Relaxed structures: RuAl

Biaxial strain was applied to RuAl in the (111) plane. Positive strain is tensile. The atoms and the rest of the lattice relaxed, so that the only stress is the imposed one.

RuAl (Pm-3m), -0.75% biaxial strain in the (111) plane, relaxed in PBEsol (our DFT code):
{"group": "R-3m", "cell": {"a": 4.177, "c": 5.18}, "sites": [["Al", "3a", 0, 0, 0], ["Ru", "3b", 0, 0, 0.5]]}

RuAl (Pm-3m), -0.75% biaxial strain in the (111) plane, relaxed in PBE (VASP):
{"group": "R-3m", "cell": {"a": 4.215, "c": 5.228}, "sites": [["Al", "3a", 0, 0, 0], ["Ru", "3b", 0, 0, 0.5]]}

RuAl (Pm-3m), -0.75% biaxial strain in the (111) plane, relaxed in r2SCAN (our DFT code):
{"group": "R-3m", "cell": {"a": 4.185, "c": 5.19}, "sites": [["Al", "3a", 0, 0, 0], ["Ru", "3b", 0, 0, 0.5]]}

RuAl (Pm-3m), -1.5% biaxial strain in the (111) plane, relaxed in PBEsol (our DFT code):
{"group": "R-3m", "cell": {"a": 4.145, "c": 5.208}, "sites": [["Al", "3a", 0, 0, 0], ["Ru", "3b", 0, 0, 0.5]]}

RuAl (Pm-3m), -1.5% biaxial strain in the (111) plane, relaxed in PBE (VASP):
{"group": "R-3m", "cell": {"a": 4.184, "c": 5.257}, "sites": [["Al", "3a", 0, 0, 0], ["Ru", "3b", 0, 0, 0.5]]}

RuAl (Pm-3m), -1.5% biaxial strain in the (111) plane, relaxed in r2SCAN (our DFT code):
{"group": "R-3m", "cell": {"a": 4.153, "c": 5.219}, "sites": [["Al", "3a", 0, 0, 0], ["Ru", "3b", 0, 0, 0.5]]}

RuAl (Pm-3m), -2.25% biaxial strain in the (111) plane, relaxed in PBEsol (our DFT code):
{"group": "R-3m", "cell": {"a": 4.114, "c": 5.238}, "sites": [["Al", "3a", 0, 0, 0], ["Ru", "3b", 0, 0, 0.5]]}

RuAl (Pm-3m), -2.25% biaxial strain in the (111) plane, relaxed in PBE (VASP):
{"group": "R-3m", "cell": {"a": 4.152, "c": 5.289}, "sites": [["Al", "3a", 0, 0, 0], ["Ru", "3b", 0, 0, 0.5]]}

RuAl (Pm-3m), -2.25% biaxial strain in the (111) plane, relaxed in r2SCAN (our DFT code):
{"group": "R-3m", "cell": {"a": 4.121, "c": 5.25}, "sites": [["Al", "3a", 0, 0, 0], ["Ru", "3b", 0, 0, 0.5]]}

RuAl (Pm-3m), -2.25% biaxial strain in the (111) plane, other dimensions held, relaxed in PBEsol (our DFT code):
{"group": "R-3m", "cell": {"a": 4.114, "c": 5.154}, "sites": [["Al", "3a", 0, 0, 0], ["Ru", "3b", 0, 0, 0.5]]}

RuAl (Pm-3m), -2.25% biaxial strain in the (111) plane, other dimensions held, relaxed in PBE (VASP):
{"group": "R-3m", "cell": {"a": 4.152, "c": 5.202}, "sites": [["Al", "3a", 0, 0, 0], ["Ru", "3b", 0, 0, 0.5]]}

RuAl (Pm-3m), -2.25% biaxial strain in the (111) plane, other dimensions held, relaxed in r2SCAN (our DFT code):
{"group": "R-3m", "cell": {"a": 4.121, "c": 5.164}, "sites": [["Al", "3a", 0, 0, 0], ["Ru", "3b", 0, 0, 0.5]]}
